Trigonal Ga4Al4P5As3 from first principles

The starting structure is that of GaP (P6_3mc), with 1/2 of the Ga replaced by Al and 3/8 of the P replaced by As in one ordered arrangement.

r2SCAN: meta-GGA DFT (VASP), gave the structure
HSE06: hybrid DFT (VASP), at the r2SCAN geometry
PBEsol: plane-wave DFT (VASP), relaxed for itself

Computing times, on virtual CPUs of a shared AMD EPYC server
Method | k-points | One run
r2SCAN (VASP) | 8×8×1 | 6.1 min on 2 CPUs
PBEsol (VASP) | 8×8×1 | 5.5 min on 1 CPU
r2SCAN+rVV10 (VASP) | 8×8×1 | 35 min on 2 CPUs
PBE0-1/3 (VASP) | 5×5×1 | 6.4 min on 16 CPUs
HSE06 (VASP) | 5×5×1 | 11 min on 16 CPUs
One run is the wall time to compute the 16-atom cell from scratch, at fixed geometry with those k-points, plus any analysis of its bands, orbitals and charges, which differs between methods.

The formation energy's elemental references include orthorhombic P.

The crystal is trigonal, P3m1 (No. 156), with a = 3.907 Å, c = 25.747 Å. Its sites are Al 1b (1/3, 2/3, 0.3710), 1a (0, 0, 0.2485), 1b (1/3, 2/3, 0.6228), 1b (1/3, 2/3, 0.8812); P 1b (1/3, 2/3, 0.2186), 1a (0, 0, 0.0961), 1b (1/3, 2/3, 0.4635), 1a (0, 0, 0.3410), 1b (1/3, 2/3, 0.9735); Ga 1b (1/3, 2/3, 0.1263), 1a (0, 0, 0.0039), 1a (0, 0, 0.4937), 1a (0, 0, 0.7525); As 1b (1/3, 2/3, 0.7184), 1a (0, 0, 0.5892), 1a (0, 0, 0.8477).

At 0 K, the machine-learned potential PET-OMat-S finds no imaginary vibration in a supercell of 64 atoms.

Band gap (eV): r2SCAN gives 1.38, HSE06 gives 1.79, PBEsol gives 0.94
Formation energy (eV/atom): r2SCAN gives −0.580, PBEsol gives −0.427
Volume per atom (Å³): r2SCAN gives 21.28, PBEsol gives 21.21
Harmonic-mean hole mass (m_e): r2SCAN gives 0.31, PBEsol gives 0.28

In r2SCAN the valence edge is mainly As p. PBE0-1/3 typically makes a semiconductor's gap 1.1 eV too wide. The hybrid PBE0-1/3 in the program VASP disagrees on the band gap, giving 2.94 eV.